Crystal record: Mg3CrAu10Hg2 (Pmm2)

The starting structure is that of Au12ZnIn3 (Pmm2), with Zn replaced by Cr, the Au on one of its sites replaced by Hg, and In replaced by Mg.

Method
VASP relaxed the atoms and the lattice in PBE, with PBE PAW potentials (Mg, Cr_pv, Au, Hg), a 520 eV cutoff, Gaussian smearing of 0.1 eV and 6×2×5 k-points along the computed cell's own vectors. The spins are collinear and spin–orbit coupling is left out, so no moment has an orbital part. An atom's moment is the part within a sphere round it, so the atoms' moments needn't add up to the cell's. In a test, such moments on V to Ni lay typically 0.2 to 0.4 μB from measured ordered moments.

Computing times, on virtual CPUs of a shared Intel Xeon server
Method | k-points | Work | Runs | Total CPU time
PBE (VASP) | 6×2×5 | 1 cell of 16 atoms, relaxed | 3 | 64 min
A total includes any relaxation, mostly from another method's geometry, and further runs for band edges, spin states, other properties or references, whose cells and meshes can differ.

The PBE formation energy is against the pure elements, each relaxed by the same method, and has no fitted corrections. In a test on known compounds, such values lay typically 0.05 eV per atom from measured enthalpies, and over 0.18 in one case of ten. It doesn't show whether the crystal is stable against other compounds.

Structure
The crystal is orthorhombic, Pmm2 (No. 25), with a = 4.812 Å, b = 11.785 Å, c = 5.131 Å. These and the sites are of the conventional cell, and the computed one has 16 atoms.

Element | Site | Position | Spin moment in PBE (μB)
Mg | 1d | 1/2, 1/2, 0.3449 | 0.00
Mg | 2g | 0, 0.2413, 0.6621 | 0.00
Cr | 1c | 1/2, 0, 0.3501 | 3.56
Au | 1a | 0, 0, 0.6592 | 0.00
Au | 1b | 0, 1/2, 0.6467 | −0.01
Au | 2h | 1/2, 0.2430, 0.3452 | −0.02
Au | 2h | 1/2, 0.1232, 0.8419 | −0.01
Au | 2h | 1/2, 0.3732, 0.8233 | −0.01
Au | 2g | 0, 0.1196, 0.1695 | 0.00
Hg | 2g | 0, 0.3697, 0.1575 | −0.02

Results
Property | Method and value
Net spin moment of the 16-atom cell | PBE gives 3.56 μB
Formation energy | PBE gives −0.236 eV/atom
Volume | PBE gives 18.19 Å³ per atom

In PBE the state given has parallel spins, and no gap or one of under 0.1 eV. Its spins started with sizes of 3 μB on Cr. The crystal was relaxed from a start with parallel spins. No other order was tried, so the true one is left open. The relaxation kept the symmetry of the atoms and their starting spins. Any distortions of under 0.02 Å were then averaged out.